Relaxed structures: Be3ZnO3S

In Be3ZnO3S, every S atom was replaced by Se or Te. Each began in the structure of Be3ZnO3S, and the atoms and the lattice relaxed within its symmetry.

Be3ZnO3Se (Pm), held on the lattice of Be3ZnO3S, relaxed in PBEsol (VASP):
{"group": "Pm", "cell": {"a": 4.85, "b": 2.99, "c": 5.484, "beta": 92.06}, "sites": [["Be", "1a", 0.3688, 0, 0.6058], ["Be", "1a", 0.6863, 0, 0.3188], ["Be", "1b", 0.143, 0.5, 0.2453], ["O", "1a", 0.2799, 0, 0.3255], ["O", "1a", 0.6979, 0, 0.6063], ["O", "1b", 0.8005, 0.5, 0.2171], ["Se", "1b", 0.2532, 0.5, 0.8479], ["Zn", "1b", 0.7705, 0.5, 0.8333]]}
